Tetragonal YCuTl5 from first principles

This crystal was built from YCuIn5 (P4/mmm) by replacing In by Tl.

How was it computed?
The geometry is from r2SCAN (our DFT code, 500 eV cutoff) under symmetry constraints. Values from the hybrid HSE06 (our DFT code), PBEsol (our DFT code) and the machine-learned potential SevenNet-l3i5 follow a separate relaxation.

Computing times, on virtual CPUs of a shared AMD EPYC server
Method | k-points | One run
r2SCAN (our DFT code) | 9×9×5 | 46 s on 1 CPU
r2SCAN (VASP) | 9×9×5 | not given
PBEsol (our DFT code) | 9×9×5 | 40 s on 1 CPU
LAK (VASP) | 9×9×5 | not given
mBEEF (VASP) | 9×9×5 | not given
HSE06 (our DFT code) | 7×7×4 | 38 s on 6 CPUs
HSEsol (our DFT code) | 7×7×4 | 48 s on 4 CPUs
SevenNet-l3i5 | n/a | under 1 s on 1 CPU
One run is the wall time to compute the 7-atom cell from scratch, at fixed geometry with those k-points, plus any analysis of its bands, orbitals and charges, which differs between methods.

HSE06 tends to make a metal's bands too wide and its moments too large, so a GGA is often nearer to measurement. The density of states is a broadened average over interpolated bands, and can be 20% or more from the value at the Fermi level itself.

Where are the atoms?
{"space_group": "P4/mmm (No. 123)", "abc_angstrom": [4.783, 4.783, 7.723], "angles": [90, 90, 90], "sites": [["Cu", "1b", 0, 0, 0.5], ["Y", "1a", 0, 0, 0], ["Tl", "1c", 0.5, 0.5, 0], ["Tl", "4i", 0, 0.5, 0.2995]]}

What is known of its stability?
At 0 K, r2SCAN finds no imaginary vibration at the zone centre, though SevenNet-l3i5 finds a vibration that is very soft or unstable.

What does the calculation predict?
Property | r2SCAN | HSE06 | PBEsol | SevenNet-l3i5
Formation energy (eV/atom) | −0.067 | −0.093 | −0.076 | −0.030
Volume per atom (Å³) | 25.24 | 25.50 | 24.40 | 26.13
Bulk modulus (GPa) | n/a | 48 | 56 | 45
Density of states at E_F (states/eV per atom) | 0.50 | 0.41 | 0.52 | n/a
Shear modulus (GPa) | n/a | 12 | n/a | 8
Debye temperature from elasticity (K) | n/a | 119 | n/a | 100
Highest phonon at Γ (cm⁻¹) | 129 | 129 | 136 | 106

It has no band gap in r2SCAN, and the states at the Fermi level are mainly Tl p and Y d. It has none in HSE06 or HSEsol either.